Crystal record: CoV3Ge2 (P3m1)

CoV3Ge2 was modelled from PtNi3Ge2 (P3m1; itself made from Ni2Ge by substitution) by replacing Pt by Co, then replacing Ni by V.

We optimised the atoms and lattice with plane-wave PBEsol in VASP, keeping the symmetry. For comparison we relaxed it with the machine-learned potential PET-OMat-S.

Computing times, on virtual CPUs of a shared Intel Xeon server
Method | k-points | One run
PBEsol (VASP) | 9×9×3 | not given
r2SCAN (VASP) | 9×9×3 | not given
PET-OMat-S | n/a | under 1 s on 1 CPU
PBEsol+DMFT (w2dynamics) | 10×10×4 | 20 min on 16 CPUs
One run is the wall time to compute the 12-atom cell from scratch, at fixed geometry with those k-points, plus any analysis of its bands, orbitals and charges, which differs between methods. DMFT's k-points and times are for primitive cells, which can have fewer atoms, and one run covers its bands and all the iterations of its loop.

The density of states is a broadened average over interpolated bands, and can be 20% or more from the value at the Fermi level itself. The spins were started parallel, and another order may lie lower.

The crystal is trigonal (P3m1). Its primitive cell in POSCAR format:
CoV3Ge2
1.0
4.1778 0 0
-2.0889 3.6181 0
0 0 10.0514
V Ge Co
6 4 2
Direct
0 0 0.1578
0.6667 0.3333 0.3503
0.3333 0.6667 0.9939
0.3333 0.6667 0.25
0.6667 0.3333 0.842
0.3333 0.6667 0.7507
0 0 0.4089
0.6667 0.3333 0.1053
0 0 0.8911
0.6667 0.3333 0.598
0 0 0.6514
0.3333 0.6667 0.5005

Property | PBEsol | PET-OMat-S
Formation energy (eV/atom) | −0.251 | −0.200
Spin moment per atom (μB) | 0.05 | n/a
Volume per atom (Å³) | 12.66 | 13.23
Bulk modulus (GPa) | n/a | 165
Density of states within 0.4 eV of E_F (states/eV per atom) | 0.99 | n/a

It has no band gap in PBEsol, and the states at the Fermi level are mainly V d and Co d. OFR2 in the program VASP has no result, as it failed a test of convergence. Dynamical mean-field theory (PBEsol+DMFT in w2dynamics; U = 7.3 eV and J = 0.88 eV on Co d; U = 4.9 eV and J = 0.64 eV on V d) describes the paramagnet at 600 K. Such results depend on U and J. The paramagnet is a Fermi liquid. It has a mass enhancement of 1.4 and no large unscreened d moment.

At 0 K, PET-OMat-S finds no imaginary vibration in a supercell of 48 atoms.